Computed properties of HfCu2Zn (P4/mmm)

This crystal was modelled from HfIr2Zn (P4/mmm) by replacing Ir by Cu.

Method
Our DFT code relaxed the cell in r2SCAN, with our DFT code's soft PAW datasets, plane waves to 500 eV, Gaussian smearing of 0.1 eV. A copy was also relaxed with the hybrid HSE06 (our DFT code).

Computing times, on virtual CPUs of a shared AMD EPYC server
Method | k-points | One run
r2SCAN (our DFT code) | 8×8×10 | 34 s on 1 CPU
OFR2 (VASP) | 8×8×10 | not given
r2SCAN+SOC (our DFT code) | 8×8×10 | 89 s on 1 CPU
HSE06 (our DFT code) | 7×7×8 | 69 s on 2 CPUs
HSEsol+SOC (our DFT code) | 7×7×8 | 2.3 min on 8 CPUs
One run is the wall time to compute the 4-atom cell from scratch, at fixed geometry with those k-points, plus any analysis of its bands, orbitals and charges, which differs between methods.

A machine-learned potential finds that this structure, once disturbed, distorts and gains at least 39 meV per atom. The plasma energy is the unscreened one, from the bands' slopes on the Fermi surface, which was sampled on a fine grid of its own, and not on the k-mesh. It is not the plasmon's energy, which is shifted by transitions between bands. Among metals that have been measured, Drude fits to optical data mostly come within 10% of such values for simple and noble metals. They are up to about 40% lower for transition metals and their compounds, and lower still for strongly correlated ones. The mean over directions is a root mean square. Spin-orbit coupling can matter with Hf: in tests on metals with 5d elements, it lowered the plasma energy by 5% typically and 17% at most. The product ρλ of resistivity and mean free path follows from the Fermi surface alone, which was sampled on a fine grid of its own, and not on the k-mesh. It assumes one mean free path λ for all electrons, and gives neither ρ nor λ by itself. The smaller it is, the less resistivity a thin film's or wire's surfaces add. As a guide to real films it is rough: among metals that have been measured, fits to resistivity against thickness match it for some, and are larger for most, at times tenfold. The mean over directions is a harmonic one. Spin-orbit coupling can matter with Hf: in tests on W and Pt, it raised ρλ by 10 to 25%. HSE06 tends to make a metal's bands too wide and its moments too large, so a GGA is often nearer to measurement.

Structure
Tetragonal, P4/mmm (No. 123), with a = 4.085 Å, c = 3.589 Å
Zn 1c (1/2, 1/2, 0)
Hf 1a (0, 0, 0)
Cu 2e (0, 1/2, 1/2)

Stability
At 0 K, PBEsol in our DFT code finds no imaginary vibration at the zone centre, though the machine-learned potential PET-MAD-S 1.6 finds it unstable, with imaginary vibration in a supercell of 64 atoms (down to 42i cm⁻¹).

Properties
Formation energy (eV/atom): r2SCAN gives 0.006, HSE06 gives 0.055
Volume per atom (Å³): r2SCAN gives 14.97, HSE06 gives 15.52
Drude plasma energy (mean over directions), in eV: r2SCAN gives 6.09
Resistivity times mean free path, ρλ (mean over directions), in 10⁻¹⁶ Ω m²: r2SCAN gives 7.5

It has no band gap in r2SCAN. It has none in HSE06 or HSEsol+SOC either.